Relaxed structures: Co5Ag3

In Co5Ag3, every Co atom was replaced by Mn, Ni or Rh. Each began in the structure of Co5Ag3, and the atoms and the lattice relaxed within its symmetry.

Co5Ag3 (Pmm2), spin-polarized, relaxed in r2SCAN (VASP):
{"group": "Pmm2", "cell": {"a": 2.636, "b": 8.539, "c": 4.822}, "sites": [["Ag", "1a", 0, 0, 0.6869], ["Ag", "2g", 0, 0.2597, 0.0027], ["Co", "1b", 0, 0.5, 0.3463], ["Co", "1c", 0.5, 0, 0.2119], ["Co", "1d", 0.5, 0.5, 0.7677], ["Co", "2h", 0.5, 0.2648, 0.4909]]}

Ni5Ag3 (Pmm2), spin-polarized, relaxed in PBEsol (VASP):
{"group": "Pmm2", "cell": {"a": 2.641, "b": 8.507, "c": 4.543}, "sites": [["Ag", "1a", 0, 0, 0.65], ["Ag", "2g", 0, 0.2555, 0.0071], ["Ni", "1b", 0, 0.5, 0.3546], ["Ni", "1c", 0.5, 0, 0.1673], ["Ni", "1d", 0.5, 0.5, 0.8159], ["Ni", "2h", 0.5, 0.2667, 0.499]]}

Rh5Ag3 (Pmm2), relaxed in PBEsol (VASP):
{"group": "Pmm2", "cell": {"a": 2.714, "b": 8.946, "c": 4.823}, "sites": [["Ag", "1a", 0, 0, 0.6942], ["Ag", "2g", 0, 0.2509, 0.9936], ["Rh", "1b", 0, 0.5, 0.3257], ["Rh", "1c", 0.5, 0, 0.2088], ["Rh", "1d", 0.5, 0.5, 0.8079], ["Rh", "2h", 0.5, 0.2592, 0.4881]]}

Rh5Ag3 (Pmm2), held on the lattice of Co5Ag3, relaxed in r2SCAN (VASP):
{"group": "Pmm2", "cell": {"a": 2.636, "b": 8.539, "c": 4.822}, "sites": [["Ag", "1a", 0, 0, 0.6949], ["Ag", "2g", 0, 0.2503, 0.9949], ["Rh", "1b", 0, 0.5, 0.3215], ["Rh", "1c", 0.5, 0, 0.2089], ["Rh", "1d", 0.5, 0.5, 0.8058], ["Rh", "2h", 0.5, 0.2566, 0.4896]]}

Rh5Ag3 (Pmm2), held on the lattice of Co5Ag3, relaxed in PBEsol (VASP):
{"group": "Pmm2", "cell": {"a": 2.61, "b": 8.489, "c": 4.645}, "sites": [["Ag", "1a", 0, 0, 0.6884], ["Ag", "2g", 0, 0.2499, 0.9949], ["Rh", "1b", 0, 0.5, 0.3248], ["Rh", "1c", 0.5, 0, 0.1998], ["Rh", "1d", 0.5, 0.5, 0.8153], ["Rh", "2h", 0.5, 0.2564, 0.491]]}
